Relaxed structures: Mn3CoGa4

Biaxial strain was applied to Mn3CoGa4 in the (110) plane. Positive strain is tensile. The atoms and the rest of the lattice relaxed, so that the only stress is the imposed one.

Mn3CoGa4 (P4/mmm), spin-polarized, relaxed in PBEsol (GPAW):
{"group": "P4/mmm", "cell": {"a": 2.722, "c": 13.615}, "sites": [["Co", "1b", 0, 0, 0.5], ["Ga", "2h", 0.5, 0.5, 0.1295], ["Ga", "2h", 0.5, 0.5, 0.3866], ["Mn", "1a", 0, 0, 0], ["Mn", "2g", 0, 0, 0.2591]]}

Mn3CoGa4 (P4/mmm), -1% biaxial strain in the (110) plane, spin-polarized, relaxed in PBEsol (GPAW):
{"group": "Cmmm", "cell": {"a": 3.811, "b": 3.889, "c": 13.48}, "sites": [["Co", "2d", 0, 0, 0.5], ["Ga", "4l", 0, 0.5, 0.1295], ["Ga", "4l", 0, 0.5, 0.3863], ["Mn", "2a", 0, 0, 0], ["Mn", "4k", 0, 0, 0.259]]}

Mn3CoGa4 (P4/mmm), +1% biaxial strain in the (110) plane, spin-polarized, relaxed in PBEsol (GPAW):
{"group": "Cmmm", "cell": {"a": 3.812, "b": 3.888, "c": 13.753}, "sites": [["Co", "2d", 0, 0, 0.5], ["Ga", "4l", 0, 0.5, 0.1295], ["Ga", "4l", 0, 0.5, 0.3868], ["Mn", "2a", 0, 0, 0], ["Mn", "4k", 0, 0, 0.2592]]}

Mn3CoGa4 (P4/mmm), +2% biaxial strain in the (110) plane, spin-polarized, relaxed in PBEsol (GPAW):
{"group": "Cmmm", "cell": {"a": 3.774, "b": 3.927, "c": 13.889}, "sites": [["Co", "2d", 0, 0, 0.5], ["Ga", "4l", 0, 0.5, 0.1295], ["Ga", "4l", 0, 0.5, 0.387], ["Mn", "2a", 0, 0, 0], ["Mn", "4k", 0, 0, 0.2593]]}

Mn3CoGa4 (P4/mmm), +2% biaxial strain in the (110) plane, other dimensions held, spin-polarized, relaxed in PBEsol (GPAW):
{"group": "Cmmm", "cell": {"a": 3.85, "b": 3.927, "c": 13.889}, "sites": [["Co", "2d", 0, 0, 0.5], ["Ga", "4l", 0, 0.5, 0.1298], ["Ga", "4l", 0, 0.5, 0.3876], ["Mn", "2a", 0, 0, 0], ["Mn", "4k", 0, 0, 0.2598]]}
